Relaxed structures: Au4Cu

In Au4Cu, every Cu atom was replaced by Li, Zn or Ag. Each began in the structure of Au4Cu, and the atoms and the lattice relaxed within its symmetry.

Au4Cu (I4/mmm), relaxed in WC (Quantum ESPRESSO):
{"group": "I4/mmm", "cell": {"a": 2.9, "c": 19.008}, "sites": [["Au", "4e", 0, 0, 0.1965], ["Au", "4e", 0, 0, 0.4113], ["Cu", "2a", 0, 0, 0]]}

Au4Cu (I4/mmm), relaxed in TM (VASP):
{"group": "I4/mmm", "cell": {"a": 2.903, "c": 18.92}, "sites": [["Au", "4e", 0, 0, 0.1965], ["Au", "4e", 0, 0, 0.4113], ["Cu", "2a", 0, 0, 0]]}

Au4Cu (I4/mmm), relaxed in r2SCAN+D4+SOC (our DFT code):
{"group": "I4/mmm", "cell": {"a": 2.9, "c": 19.048}, "sites": [["Au", "4e", 0, 0, 0.1965], ["Au", "4e", 0, 0, 0.4115], ["Cu", "2a", 0, 0, 0]]}

Au4Cu (I4/mmm), relaxed in HSE06 (our DFT code):
{"group": "I4/mmm", "cell": {"a": 2.941, "c": 19.056}, "sites": [["Au", "4e", 0, 0, 0.1967], ["Au", "4e", 0, 0, 0.4106], ["Cu", "2a", 0, 0, 0]]}

Au4Cu (I4/mmm), relaxed in LDA (SIESTA):
{"group": "I4/mmm", "cell": {"a": 2.948, "c": 18.007}, "sites": [["Au", "4e", 0, 0, 0.1961], ["Au", "4e", 0, 0, 0.4122], ["Cu", "2a", 0, 0, 0]]}

Au4Li (I4/mmm), relaxed in PBEsol (our DFT code):
{"group": "I4/mmm", "cell": {"a": 2.796, "c": 20.607}, "sites": [["Au", "4e", 0, 0, 0.1979], ["Au", "4e", 0, 0, 0.4086], ["Li", "2a", 0, 0, 0]]}

Au4Li (I4/mmm), relaxed in r2SCAN+D4+SOC (our DFT code):
{"group": "I4/mmm", "cell": {"a": 2.792, "c": 20.818}, "sites": [["Au", "4e", 0, 0, 0.1979], ["Au", "4e", 0, 0, 0.4095], ["Li", "2a", 0, 0, 0]]}

Au4Li (I4/mmm), relaxed in HSE06 (our DFT code):
{"group": "I4/mmm", "cell": {"a": 2.824, "c": 20.872}, "sites": [["Au", "4e", 0, 0, 0.1981], ["Au", "4e", 0, 0, 0.4089], ["Li", "2a", 0, 0, 0]]}

Au4Zn (I4/mmm), relaxed in r2SCAN+D4+SOC (our DFT code):
{"group": "I4/mmm", "cell": {"a": 2.961, "c": 18.737}, "sites": [["Au", "4e", 0, 0, 0.1976], ["Au", "4e", 0, 0, 0.41], ["Zn", "2a", 0, 0, 0]]}

Au4Zn (I4/mmm), relaxed in LDA (SIESTA):
{"group": "I4/mmm", "cell": {"a": 3.011, "c": 17.663}, "sites": [["Au", "4e", 0, 0, 0.1973], ["Au", "4e", 0, 0, 0.4105], ["Zn", "2a", 0, 0, 0]]}

Au4Ag (I4/mmm), relaxed in WC (Quantum ESPRESSO):
{"group": "I4/mmm", "cell": {"a": 2.893, "c": 20.366}, "sites": [["Ag", "2a", 0, 0, 0], ["Au", "4e", 0, 0, 0.1999], ["Au", "4e", 0, 0, 0.4008]]}

Au4Ag (I4/mmm), relaxed in TM (VASP):
{"group": "I4/mmm", "cell": {"a": 2.897, "c": 20.278}, "sites": [["Ag", "2a", 0, 0, 0], ["Au", "4e", 0, 0, 0.1999], ["Au", "4e", 0, 0, 0.4007]]}

Au4Ag (I4/mmm), relaxed in r2SCAN+D4+SOC (our DFT code):
{"group": "I4/mmm", "cell": {"a": 2.893, "c": 20.448}, "sites": [["Ag", "2a", 0, 0, 0], ["Au", "4e", 0, 0, 0.2001], ["Au", "4e", 0, 0, 0.4005]]}

Au4Ag (I4/mmm), relaxed in HSE06 (our DFT code):
{"group": "I4/mmm", "cell": {"a": 2.963, "c": 20.05}, "sites": [["Ag", "2a", 0, 0, 0], ["Au", "4e", 0, 0, 0.2001], ["Au", "4e", 0, 0, 0.3999]]}

Au4Ag (I4/mmm), relaxed in LDA (SIESTA):
{"group": "I4/mmm", "cell": {"a": 2.884, "c": 20.042}, "sites": [["Ag", "2a", 0, 0, 0], ["Au", "4e", 0, 0, 0.1997], ["Au", "4e", 0, 0, 0.4013]]}

Au4Li (I4/mmm), held on the lattice of Au4Cu, relaxed in r2SCAN (our DFT code):
{"group": "I4/mmm", "cell": {"a": 2.925, "c": 19.104}, "sites": [["Au", "4e", 0, 0, 0.1968], ["Au", "4e", 0, 0, 0.4118], ["Li", "2a", 0, 0, 0]]}

Au4Li (I4/mmm), held on the lattice of Au4Cu, relaxed in PBEsol (our DFT code):
{"group": "I4/mmm", "cell": {"a": 2.893, "c": 18.982}, "sites": [["Au", "4e", 0, 0, 0.1968], ["Au", "4e", 0, 0, 0.4112], ["Li", "2a", 0, 0, 0]]}

Au4Li (I4/mmm), held on the lattice of Au4Cu, relaxed in r2SCAN+D4+SOC (our DFT code):
{"group": "I4/mmm", "cell": {"a": 2.9, "c": 19.051}, "sites": [["Au", "4e", 0, 0, 0.1967], ["Au", "4e", 0, 0, 0.4118], ["Li", "2a", 0, 0, 0]]}

Au4Li (I4/mmm), held on the lattice of Au4Cu, relaxed in HSE06 (our DFT code):
{"group": "I4/mmm", "cell": {"a": 2.941, "c": 19.059}, "sites": [["Au", "4e", 0, 0, 0.1969], ["Au", "4e", 0, 0, 0.4112], ["Li", "2a", 0, 0, 0]]}

Au4Li (I4/mmm), held on the lattice of Au4Cu, relaxed in LDA (SIESTA):
{"group": "I4/mmm", "cell": {"a": 2.947, "c": 18.021}, "sites": [["Au", "4e", 0, 0, 0.1956], ["Au", "4e", 0, 0, 0.4148], ["Li", "2a", 0, 0, 0]]}
